Relaxed structures: Nb3Sn

In Nb3Sn, every Nb atom was replaced by V, Zr or Ta. Each began in the structure of Nb3Sn, and the atoms and the lattice relaxed within its symmetry.

V3Sn (Pm-3n), held on the lattice of Nb3Sn, relaxed in r2SCAN:
{"group": "Pm-3n", "cell": {"a": 5.305}, "sites": [["Sn", "2a", 0, 0, 0], ["V", "6c", 0, 0.5, 0.25]]}

V3Sn (Pm-3n), held on the lattice of Nb3Sn, relaxed in PBEsol:
{"group": "Pm-3n", "cell": {"a": 5.259}, "sites": [["Sn", "2a", 0, 0, 0], ["V", "6c", 0, 0.5, 0.25]]}
